Relaxed structures: Nb3Cu

One point defect at a time was put into Nb3Cu: Cu vacancy; Nb vacancy (next to 1 Cu and 13 Nb); Cu-on-Nb antisite (next to 1 Cu and 13 Nb). The perfect cell has 32 atoms. Its lattice was held, and the atoms relaxed.

A neutral Cu vacancy in Nb3Cu (P4/nmm), 32-atom cell, relaxed in r2SCAN:
{"group": "I4mm", "cell": {"a": 6.564, "c": 24.583}, "sites": [["Cu", "2a", 0, 0, 0.7762], ["Cu", "4b", 0, 0.5, 0.2744], ["Cu", "8c", 0.2444, 0.2444, 0.7249], ["Nb", "2a", 0, 0, 0.0356], ["Nb", "2a", 0, 0, 0.1692], ["Nb", "2a", 0, 0, 0.4003], ["Nb", "2a", 0, 0, 0.5356], ["Nb", "2a", 0, 0, 0.6648], ["Nb", "2a", 0, 0, 0.8969], ["Nb", "4b", 0, 0.5, 0.0357], ["Nb", "4b", 0, 0.5, 0.1666], ["Nb", "4b", 0, 0.5, 0.3979], ["Nb", "8c", 0.2432, 0.2432, 0.3333], ["Nb", "8c", 0.2485, 0.2485, 0.9642], ["Nb", "8c", 0.249, 0.249, 0.1019]]}

A neutral Cu vacancy in Nb3Cu (P4/nmm), 32-atom cell, relaxed in PBEsol:
{"group": "I4mm", "cell": {"a": 6.507, "c": 24.387}, "sites": [["Cu", "2a", 0, 0, 0.7761], ["Cu", "4b", 0, 0.5, 0.2745], ["Cu", "8c", 0.2464, 0.2464, 0.725], ["Nb", "2a", 0, 0, 0.0356], ["Nb", "2a", 0, 0, 0.1685], ["Nb", "2a", 0, 0, 0.4006], ["Nb", "2a", 0, 0, 0.5356], ["Nb", "2a", 0, 0, 0.6649], ["Nb", "2a", 0, 0, 0.897], ["Nb", "4b", 0, 0.5, 0.0356], ["Nb", "4b", 0, 0.5, 0.1663], ["Nb", "4b", 0, 0.5, 0.3983], ["Nb", "8c", 0.2434, 0.2434, 0.3335], ["Nb", "8c", 0.2485, 0.2485, 0.9643], ["Nb", "8c", 0.2492, 0.2492, 0.1016]]}

A neutral Nb vacancy (next to 1 Cu and 13 Nb) in Nb3Cu (P4/nmm), 32-atom cell, relaxed in r2SCAN:
{"group": "I4mm", "cell": {"a": 6.564, "c": 24.583}, "sites": [["Cu", "2a", 0, 0, 0.2746], ["Cu", "2a", 0, 0, 0.7773], ["Cu", "4b", 0, 0.5, 0.2754], ["Cu", "8c", 0.249, 0.249, 0.7259], ["Nb", "2a", 0, 0, 0.0355], ["Nb", "2a", 0, 0, 0.1654], ["Nb", "2a", 0, 0, 0.5355], ["Nb", "2a", 0, 0, 0.6662], ["Nb", "2a", 0, 0, 0.899], ["Nb", "4b", 0, 0.5, 0.0343], ["Nb", "4b", 0, 0.5, 0.1657], ["Nb", "4b", 0, 0.5, 0.3981], ["Nb", "8c", 0.2441, 0.2441, 0.3356], ["Nb", "8c", 0.2484, 0.2484, 0.4629], ["Nb", "8c", 0.2498, 0.2498, 0.1008]]}

A neutral Nb vacancy (next to 1 Cu and 13 Nb) in Nb3Cu (P4/nmm), 32-atom cell, relaxed in PBEsol:
{"group": "I4mm", "cell": {"a": 6.507, "c": 24.387}, "sites": [["Cu", "2a", 0, 0, 0.2744], ["Cu", "2a", 0, 0, 0.7775], ["Cu", "4b", 0, 0.5, 0.2754], ["Cu", "8c", 0.2486, 0.2486, 0.7258], ["Nb", "2a", 0, 0, 0.0353], ["Nb", "2a", 0, 0, 0.1653], ["Nb", "2a", 0, 0, 0.5354], ["Nb", "2a", 0, 0, 0.6658], ["Nb", "2a", 0, 0, 0.8991], ["Nb", "4b", 0, 0.5, 0.0344], ["Nb", "4b", 0, 0.5, 0.1655], ["Nb", "4b", 0, 0.5, 0.3984], ["Nb", "8c", 0.2439, 0.2439, 0.3358], ["Nb", "8c", 0.2485, 0.2485, 0.4631], ["Nb", "8c", 0.2499, 0.2499, 0.1006]]}

A neutral Cu-on-Nb antisite (next to 1 Cu and 13 Nb) in Nb3Cu (P4/nmm), 32-atom cell, relaxed in r2SCAN:
{"group": "I4mm", "cell": {"a": 6.564, "c": 24.583}, "sites": [["Cu", "2a", 0, 0, 0.2753], ["Cu", "2a", 0, 0, 0.4016], ["Cu", "2a", 0, 0, 0.7755], ["Cu", "4b", 0, 0.5, 0.2748], ["Cu", "8c", 0.2496, 0.2496, 0.7255], ["Nb", "2a", 0, 0, 0.0362], ["Nb", "2a", 0, 0, 0.1661], ["Nb", "2a", 0, 0, 0.5335], ["Nb", "2a", 0, 0, 0.666], ["Nb", "2a", 0, 0, 0.8988], ["Nb", "4b", 0, 0.5, 0.0351], ["Nb", "4b", 0, 0.5, 0.1659], ["Nb", "4b", 0, 0.5, 0.3981], ["Nb", "8c", 0.2478, 0.2478, 0.9641], ["Nb", "8c", 0.2482, 0.2482, 0.3344], ["Nb", "8c", 0.2497, 0.2497, 0.6009]]}

A neutral Cu-on-Nb antisite (next to 1 Cu and 13 Nb) in Nb3Cu (P4/nmm), 32-atom cell, relaxed in PBEsol:
{"group": "I4mm", "cell": {"a": 6.507, "c": 24.387}, "sites": [["Cu", "2a", 0, 0, 0.2752], ["Cu", "2a", 0, 0, 0.402], ["Cu", "2a", 0, 0, 0.7756], ["Cu", "4b", 0, 0.5, 0.2749], ["Cu", "8c", 0.2494, 0.2494, 0.7253], ["Nb", "2a", 0, 0, 0.0363], ["Nb", "2a", 0, 0, 0.1659], ["Nb", "2a", 0, 0, 0.5333], ["Nb", "2a", 0, 0, 0.6656], ["Nb", "2a", 0, 0, 0.899], ["Nb", "4b", 0, 0.5, 0.035], ["Nb", "4b", 0, 0.5, 0.1656], ["Nb", "4b", 0, 0.5, 0.3984], ["Nb", "8c", 0.2479, 0.2479, 0.9642], ["Nb", "8c", 0.248, 0.248, 0.3346], ["Nb", "8c", 0.2496, 0.2496, 0.6007]]}
